Relaxed structures: In2Ga2SSe3

In In2Ga2SSe3, every In atom was replaced by Li, Ag or Au. Each began in the structure of In2Ga2SSe3, and the atoms and the lattice relaxed within its symmetry.

Ag2Ga2SSe3 (P3m1), unstable to distortion according to a learned potential, relaxed in PBE+D3(BJ):
{"group": "P3m1", "cell": {"a": 4.217, "c": 12.094}, "sites": [["Ag", "1a", 0, 0, 0.0911], ["Ag", "1c", "2/3", "1/3", 0.8994], ["Ga", "1a", 0, 0, 0.3129], ["Ga", "1c", "2/3", "1/3", 0.6855], ["S", "1a", 0, 0, 0.8812], ["Se", "1a", 0, 0, 0.6066], ["Se", "1c", "2/3", "1/3", 0.1281], ["Se", "1c", "2/3", "1/3", 0.3951]]}

Au2Ga2SSe3 (P3m1), unstable to distortion according to a learned potential, relaxed in PBE+D3(BJ):
{"group": "P3m1", "cell": {"a": 4.197, "c": 12.639}, "sites": [["Au", "1a", 0, 0, 0.1177], ["Au", "1c", "2/3", "1/3", 0.8828], ["Ga", "1a", 0, 0, 0.3149], ["Ga", "1c", "2/3", "1/3", 0.6868], ["S", "1a", 0, 0, 0.9029], ["Se", "1a", 0, 0, 0.6106], ["Se", "1c", "2/3", "1/3", 0.094], ["Se", "1c", "2/3", "1/3", 0.3902]]}

Ag2Ga2SSe3 (P3m1), held on the lattice of In2Ga2SSe3, relaxed in PBE+D3(BJ):
{"group": "P3m1", "cell": {"a": 3.856, "c": 16.271}, "sites": [["Ag", "1a", 0, 0, 0.1346], ["Ag", "1c", "2/3", "1/3", 0.8729], ["Ga", "1a", 0, 0, 0.2894], ["Ga", "1c", "2/3", "1/3", 0.7194], ["S", "1a", 0, 0, 0.9091], ["Se", "1a", 0, 0, 0.6487], ["Se", "1c", "2/3", "1/3", 0.0651], ["Se", "1c", "2/3", "1/3", 0.3608]]}
